Relaxed structures: InNbP2I2

In InNbP2I2, every In atom was replaced by Al, Sc, Ga or Bi. Each began in the structure of InNbP2I2, and the atoms and the lattice relaxed within its symmetry.

BiNbP2I2 (P2/m), held on the lattice of InNbP2I2, relaxed in PBE+D3(BJ) (VASP):
{"group": "P2/m", "cell": {"a": 6.093, "b": 3.752, "c": 6.957, "beta": 102.62}, "sites": [["Bi", "1f", 0, 0.5, 0.5], ["I", "2n", 0.3219, 0.5, 0.2072], ["Nb", "1a", 0, 0, 0], ["P", "2m", 0.2234, 0, 0.7521]]}
